Relaxed structures: NbMoAlC

In NbMoAlC, every Al atom was replaced by Si or Hf. Each began in the structure of NbMoAlC, and the atoms and the lattice relaxed within its symmetry.

NbMoAlC (P-6m2), relaxed in PBEsol (our DFT code):
{"group": "P-6m2", "cell": {"a": 3.051, "c": 13.574}, "sites": [["Al", "1d", "1/3", "2/3", 0.5], ["Al", "1e", "2/3", "1/3", 0], ["C", "2g", 0, 0, 0.2577], ["Mo", "2i", "2/3", "1/3", 0.3419], ["Nb", "2h", "1/3", "2/3", 0.1652]]}

NbMoAlC (P-6m2), relaxed in PBE (VASP):
{"group": "P-6m2", "cell": {"a": 3.084, "c": 13.663}, "sites": [["Al", "1d", "1/3", "2/3", 0.5], ["Al", "1e", "2/3", "1/3", 0], ["C", "2g", 0, 0, 0.2586], ["Mo", "2i", "2/3", "1/3", 0.342], ["Nb", "2h", "1/3", "2/3", 0.1649]]}

NbMoAlC (P-6m2), relaxed in r2SCAN (our DFT code):
{"group": "P-6m2", "cell": {"a": 3.068, "c": 13.636}, "sites": [["Al", "1d", "1/3", "2/3", 0.5], ["Al", "1e", "2/3", "1/3", 0], ["C", "2g", 0, 0, 0.258], ["Mo", "2i", "2/3", "1/3", 0.3424], ["Nb", "2h", "1/3", "2/3", 0.165]]}

NbMoSiC (P-6m2), relaxed in PBE (VASP):
{"group": "P-6m2", "cell": {"a": 3.195, "c": 12.195}, "sites": [["C", "2g", 0, 0, 0.2578], ["Mo", "2i", "2/3", "1/3", 0.3489], ["Nb", "2h", "1/3", "2/3", 0.1576], ["Si", "1d", "1/3", "2/3", 0.5], ["Si", "1e", "2/3", "1/3", 0]]}

NbMoSiC (P-6m2), relaxed in r2SCAN (our DFT code):
{"group": "P-6m2", "cell": {"a": 3.198, "c": 12.038}, "sites": [["C", "2g", 0, 0, 0.257], ["Mo", "2i", "2/3", "1/3", 0.3503], ["Nb", "2h", "1/3", "2/3", 0.1576], ["Si", "1d", "1/3", "2/3", 0.5], ["Si", "1e", "2/3", "1/3", 0]]}

NbMoHfC (P-6m2), unstable to distortion according to a learned potential, relaxed in PBE (VASP):
{"group": "P-6m2", "cell": {"a": 3.119, "c": 14.862}, "sites": [["C", "2g", 0, 0, 0.2576], ["Hf", "1d", "1/3", "2/3", 0.5], ["Hf", "1e", "2/3", "1/3", 0], ["Mo", "2i", "2/3", "1/3", 0.3335], ["Nb", "2h", "1/3", "2/3", 0.1723]]}

NbMoHfC (P-6m2), unstable to distortion according to a learned potential, relaxed in r2SCAN (our DFT code):
{"group": "P-6m2", "cell": {"a": 3.109, "c": 14.805}, "sites": [["C", "2g", 0, 0, 0.257], ["Hf", "1d", "1/3", "2/3", 0.5], ["Hf", "1e", "2/3", "1/3", 0], ["Mo", "2i", "2/3", "1/3", 0.334], ["Nb", "2h", "1/3", "2/3", 0.1724]]}

NbMoSiC (P-6m2), held on the lattice of NbMoAlC, relaxed in PBEsol (our DFT code):
{"group": "P-6m2", "cell": {"a": 3.051, "c": 13.574}, "sites": [["C", "2g", 0, 0, 0.2581], ["Mo", "2i", "2/3", "1/3", 0.346], ["Nb", "2h", "1/3", "2/3", 0.1614], ["Si", "1d", "1/3", "2/3", 0.5], ["Si", "1e", "2/3", "1/3", 0]]}

NbMoSiC (P-6m2), held on the lattice of NbMoAlC, relaxed in PBE (VASP):
{"group": "P-6m2", "cell": {"a": 3.085, "c": 13.663}, "sites": [["C", "2g", 0, 0, 0.2592], ["Mo", "2i", "2/3", "1/3", 0.3461], ["Nb", "2h", "1/3", "2/3", 0.1613], ["Si", "1d", "1/3", "2/3", 0.5], ["Si", "1e", "2/3", "1/3", 0]]}

NbMoSiC (P-6m2), held on the lattice of NbMoAlC, relaxed in r2SCAN (our DFT code):
{"group": "P-6m2", "cell": {"a": 3.068, "c": 13.636}, "sites": [["C", "2g", 0, 0, 0.2585], ["Mo", "2i", "2/3", "1/3", 0.347], ["Nb", "2h", "1/3", "2/3", 0.1612], ["Si", "1d", "1/3", "2/3", 0.5], ["Si", "1e", "2/3", "1/3", 0]]}
